Orthorhombic Fe4TiMnO8 from first principles

The starting structure is that of MgMn5O8 (I-4m2), with the Mn on one of its sites replaced by Fe, and Mg replaced by Ti.

VASP relaxed the atoms and the lattice in PBE+U, with PBE PAW potentials (O, Ti_pv, Mn_pv, Fe_pv), a 520 eV cutoff, Gaussian smearing of 0.05 eV, U = 3.9 eV on Mn d, U = 5.3 eV on Fe d and 5×5×5 k-points along the computed cell's own vectors. r2SCAN was run once at that geometry, with no U, from the same starting spins. The spins are collinear and spin–orbit coupling is left out, so no moment has an orbital part. An atom's moment is the part within a sphere round it, so the atoms' moments needn't add up to the cell's. In a test, such moments on V to Ni lay typically 0.2 to 0.4 μB from measured ordered moments. In a test, a search of spin orders like the one below ended with antiparallel spins for three in four known antiferromagnets, and with parallel ones for seven in eight ferromagnets.

Computing times, on virtual CPUs of a shared server
Method | k-points | Work | Runs | Total CPU time
PBE+U (VASP) | 5×5×5 | 1 cell of 14 atoms, relaxed | 11 | 6.9 h
r2SCAN (VASP) | 5×5×5 | 1 cell of 14 atoms, fixed geometry | 1 | 58 min
A total includes any relaxation, mostly from another method's geometry, and further runs for band edges, spin states, other properties or references, whose cells and meshes can differ.

A machine-learned potential finds that the relaxed structure, once disturbed, distorts and gains about 14 meV per atom or more. The PBE+U formation energy is against the pure elements, each relaxed by the same method but with no U on Mn or Fe. It includes the fitted corrections of Wang et al. (2021) that the Materials Project uses: −0.687 eV for each O, −1.668 eV for each Mn and −2.256 eV for each Fe. In a test on known compounds, such values lay typically 0.05 eV per atom from measured enthalpies, and over 0.18 in one case of ten. It doesn't show whether the crystal is stable against other compounds.

The crystal is orthorhombic, Imm2 (No. 44), with a = 6.057 Å, b = 6.098 Å, c = 8.739 Å. These and the sites are of the conventional cell, and the computed one has 14 atoms.

Element | Site | Position | Spin moment in PBE+U (μB) | Spin moment in r2SCAN (μB)
O | 4c | 0.2433, 0, 0.6295 | −0.07 | −0.04
O | 4c | 0.2761, 0, 0.1269 | −0.18 | −0.10
O | 4d | 0, 0.2637, 0.8554 | −0.06 | 0.03
O | 4d | 0, 0.2549, 0.3793 | −0.02 | 0.03
Ti | 2b | 0, 1/2, 0.2539 | 0.02 | −0.02
Mn | 2a | 0, 0, 0.9967 | 4.47 | 4.31
Fe | 4c | 0.2530, 0, 0.3753 | 3.72 | 3.80
Fe | 4d | 0, 0.2601, 0.6333 | −4.23 | −3.92

Net spin moment of the 14-atom cell: PBE+U gives 3.00 μB, r2SCAN gives 4.15 μB
Formation energy: PBE+U gives −2.057 eV/atom
Volume: PBE+U gives 11.53 Å³ per atom

In PBE+U the state given has antiparallel spins that don't cancel, and a gap at the computed k-points. Its spins started with sizes of 5 μB on Mn and 5 μB on Fe. The crystal was first relaxed from a start with parallel spins, and two other patterns of signs were then tried at that geometry. The lower lay 183 meV per atom of Fe or Mn below the first state, so it was relaxed in its turn and is the one given. The first had parallel spins, with a net moment of 23.00 μB for this cell. An order that wasn't tried may lie lower. The relaxation kept the symmetry of the atoms and their starting spins. Any distortions of under 0.02 Å were then averaged out. The crystal started in the space group I-4m2 and ended in Imm2. That change may belong to this one state at 0 K, and need not be seen in a sample. r2SCAN reached another spin state than PBE+U did.